Relaxed structures: La3LuO6

Films of La3LuO6 with (010) faces were cut to different thicknesses. Each has the bulk's composition, and bare surfaces. Indices refer to the conventional cell of the ordered crystal (Cm). On the hexagonal axes of the simpler crystal in which La and Lu aren't told apart, (010) is of the type {11-20}. The in-plane lattice was held at the bulk's, and all atoms relaxed.

The (010) surface of La3LuO6 (Cm), 3.8 Å film, relaxed in r2SCAN:
20
Lattice="12.0939 -0.0642 0 -0.1117 6.5908 0 0 0 14.9171" pbc="T T F"
O 8.649 1.163 5.811
La 7.761 5.565 5.973
O 5.713 3 6.34
La 4.147 1.107 6.473
O 9.955 5.445 6.49
O 3.396 5.416 6.617
La 10.932 1.056 6.942
O 1.75 0.989 7.088
O 6.264 0.19 7.174
Lu 7.503 2.079 7.26
O 0.161 3.518 7.743
Lu 1.401 5.407 7.657
O 7.741 4.253 7.829
La 4.829 4.384 7.975
O 9.499 2.089 8.3
O 3.964 2.181 8.427
La 10.138 4.37 8.444
O 11.704 6.263 8.577
La 1.77 2.301 8.945
O 2.546 4.49 9.106

The (010) surface of La3LuO6 (Cm), 3.8 Å film, relaxed in LDA:
20
Lattice="11.7218 -0.0023 0 -0.0748 6.5412 0 0 0 14.9171" pbc="T T F"
O 8.44 1.191 5.825
La 7.581 5.583 5.93
O 5.511 2.971 6.289
La 3.99 1.118 6.457
O 9.708 5.463 6.526
O 3.299 5.416 6.62
La 10.647 1.099 6.993
O 6.076 0.223 7.125
O 1.644 0.994 7.157
Lu 7.273 2.095 7.227
Lu 1.375 5.367 7.69
O 0.178 3.494 7.792
O 7.467 4.263 7.76
La 4.749 4.37 7.924
O 9.197 2.144 8.297
O 3.885 2.194 8.392
La 9.813 4.387 8.46
O 11.335 6.241 8.628
La 1.758 2.314 8.987
O 2.542 4.463 9.092

The (010) surface of La3LuO6 (Cm), 5.8 Å film, relaxed in r2SCAN (doubtful: the cell's symmetry or starting geometry may have kept it from a lower structure):
30
Lattice="12.0939 -0.0642 0 -0.1117 6.5908 0 0 0 16.8342" pbc="T T F"
O 4.016 5.437 6.189
O 9.735 5.416 6.258
La 7.512 5.195 6.39
O 2.041 0.776 6.513
Lu 1.906 5.3 6.506
O 8.009 0.845 6.589
La 10.286 1.025 6.553
La 4.488 1.151 6.568
O 6.063 3.059 6.887
O 0.309 3.751 6.866
O 5.724 0.244 8.417
O 11.465 0.254 8.417
Lu 7.389 2.077 8.417
La 1.335 2.166 8.417
O 3.67 2.239 8.417
O 9.64 2.261 8.417
La 4.732 4.426 8.417
O 7.989 4.464 8.417
La 10.718 4.477 8.417
O 2.407 4.822 8.417
O 6.063 3.059 9.947
O 0.309 3.751 9.968
O 8.009 0.845 10.245
O 2.041 0.776 10.322
La 10.286 1.025 10.282
La 4.488 1.151 10.266
Lu 1.906 5.3 10.328
La 7.512 5.195 10.444
O 4.016 5.437 10.645
O 9.735 5.416 10.576

The (010) surface of La3LuO6 (Cm), 5.8 Å film, relaxed in LDA (doubtful: the cell's symmetry or starting geometry may have kept it from a lower structure):
30
Lattice="11.7218 -0.0023 0 -0.0748 6.5412 0 0 0 16.8342" pbc="T T F"
O 3.948 5.426 6.241
O 9.443 5.421 6.309
La 7.243 5.219 6.432
Lu 1.859 5.288 6.532
O 1.985 0.797 6.552
O 7.753 0.887 6.622
La 10.004 1.039 6.573
La 4.381 1.173 6.591
O 5.891 3.068 6.896
O 0.317 3.731 6.877
O 5.578 0.25 8.417
O 11.139 0.258 8.417
Lu 7.199 2.116 8.417
La 1.293 2.178 8.417
O 3.587 2.25 8.417
O 9.395 2.264 8.417
La 4.614 4.418 8.417
O 7.759 4.438 8.417
La 10.372 4.485 8.417
O 2.337 4.79 8.417
O 5.891 3.068 9.938
O 0.317 3.731 9.957
O 7.753 0.887 10.213
La 4.381 1.173 10.243
O 1.985 0.797 10.282
La 10.004 1.039 10.262
Lu 1.859 5.288 10.302
La 7.243 5.219 10.402
O 9.443 5.421 10.526
O 3.948 5.426 10.593

The (010) surface of La3LuO6 (Cm), 7.7 Å film, relaxed in r2SCAN:
40
Lattice="12.0939 -0.0642 0 -0.1117 6.5908 0 0 0 18.7512" pbc="T T F"
La 10.446 0.879 6.234
O 8.145 0.952 6.261
O 9.599 5.326 6.255
O 2.185 1.038 6.465
La 4.493 1.143 6.615
La 7.323 5.273 6.562
O 3.765 5.443 6.627
O 0.321 3.791 6.804
O 5.998 3.09 6.958
Lu 1.573 5.537 6.971
O 11.962 -0.041 7.905
Lu 7.641 2.038 8.034
O 9.971 2.094 8.031
O 6.119 0.054 8.24
La 10.538 4.397 8.174
La 1.411 2.249 8.267
O 8.021 4.224 8.405
O 3.781 2.182 8.503
La 4.523 4.399 8.528
O 2.118 4.608 8.764
O 8.22 1.281 9.987
La 10.626 1.072 10.224
O 9.772 5.445 10.248
O 2.03 0.961 10.347
O 0.016 3.382 10.511
La 7.402 5.512 10.484
La 4.547 1.134 10.578
Lu 1.539 5.366 10.717
O 3.868 5.422 10.72
O 5.86 3.286 10.846
Lu 7.676 2.21 11.78
O -0.105 6.417 11.794
O 6.424 0.463 11.948
O 9.867 2.115 12.125
La 10.484 4.406 12.136
La 1.332 2.009 12.19
O 8.176 4.301 12.286
O 3.608 2.063 12.496
La 4.343 4.206 12.517
O 2.042 4.279 12.491

The (010) surface of La3LuO6 (Cm), 7.7 Å film, relaxed in LDA:
40
Lattice="11.7218 -0.0023 0 -0.0748 6.5412 0 0 0 18.7512" pbc="T T F"
La 10.125 0.877 6.271
O 7.857 0.96 6.321
O 9.301 5.322 6.328
O 2.111 1.041 6.502
La 4.392 1.165 6.646
La 7.064 5.274 6.623
O 3.753 5.449 6.691
O 0.348 3.805 6.822
O 5.824 3.097 6.98
Lu 1.58 5.516 7.005
O 11.575 0.002 7.954
O 9.676 2.127 8.029
Lu 7.417 2.06 8.074
La 10.233 4.401 8.219
O 5.933 0.128 8.324
La 1.364 2.263 8.276
O 3.679 2.193 8.512
O 7.757 4.232 8.456
La 4.448 4.366 8.584
O 2.109 4.57 8.762
O 8.007 1.298 9.989
La 10.347 1.094 10.168
O 9.502 5.462 10.24
O 1.933 0.963 10.295
O 0.034 3.4 10.427
La 4.409 1.131 10.532
La 7.187 5.532 10.476
Lu 1.519 5.332 10.677
O 3.778 5.399 10.722
O 5.677 3.273 10.797
Lu 7.478 2.245 11.746
O 11.647 6.367 11.771
O 6.246 0.533 11.929
La 1.24 2.005 12.129
O 9.651 2.178 12.061
La 10.215 4.434 12.105
O 7.935 4.311 12.25
O 3.478 2.053 12.423
O 1.958 4.231 12.43
La 4.227 4.149 12.481
